Crystal record: Sr3Ga4 (Immm)

The starting structure is a calculated one from the Alexandria database (agm003289735).

Our DFT code relaxed the cell in r2SCAN, with our DFT code's soft PAW datasets, plane waves to 500 eV, Gaussian smearing of 0.1 eV. That geometry also served for the hybrid HSE06 (our DFT code). A copy was also relaxed with PBEsol (our DFT code) and the machine-learned potential PET-OMat-S.

Computing times, on virtual CPUs of a shared Intel Xeon server
Method | k-points | One run
r2SCAN (our DFT code) | 9×9×9 | 2.4 min on 2 CPUs
r2SCAN (VASP) | 9×9×9 | not given
PBEsol (our DFT code) | 9×9×9 | 2.1 min on 2 CPUs
HSE06 (our DFT code) | 9×9×9 | 2.5 min on 16 CPUs
PET-OMat-S | n/a | under 1 s on 1 CPU
One run is the wall time to compute the 7-atom cell from scratch, at fixed geometry with those k-points, plus any analysis of its bands, orbitals and charges, which differs between methods.

HSE06 tends to make a metal's bands too wide and its moments too large, so a GGA is often nearer to measurement. The density of states is a broadened average over interpolated bands, and can be 20% or more from the value at the Fermi level itself.

data_Sr3Ga4
_symmetry_space_group_name_H-M 'Immm'
_symmetry_Int_Tables_number 71
_cell_length_a 4.327
_cell_length_b 4.787
_cell_length_c 19.48
_cell_angle_alpha 90
_cell_angle_beta 90
_cell_angle_gamma 90
loop_
_atom_site_label
_atom_site_fract_x
_atom_site_fract_y
_atom_site_fract_z
Ga1 0 0 0.4361
Ga2 0 0.5 0.1333
Sr1 0 0 0
Sr2 0.5 0 0.1827

At 0 K, PBEsol finds no imaginary vibration at the zone centre.

Property | Method and value
Formation energy (eV/atom) | r2SCAN gives −0.535, PBEsol gives −0.459, PET-OMat-S gives −0.438
Volume per atom (Å³) | r2SCAN gives 28.82, PBEsol gives 27.95, PET-OMat-S gives 29.49
Bulk modulus (GPa) | PBEsol gives 37, PET-OMat-S gives 31
Density of states at E_F (states/eV per atom) | r2SCAN gives 0.61, HSE06 gives 0.52, PBEsol gives 0.68
Shear modulus (GPa) | PBEsol gives 23, PET-OMat-S gives 19
Debye temperature from elasticity (K) | PBEsol gives 244, PET-OMat-S gives 221
Highest phonon at Γ (cm⁻¹) | PBEsol gives 205, PET-OMat-S gives 179

It has no band gap in r2SCAN, and the states at the Fermi level are mainly Ga p. It has none in HSE06 either.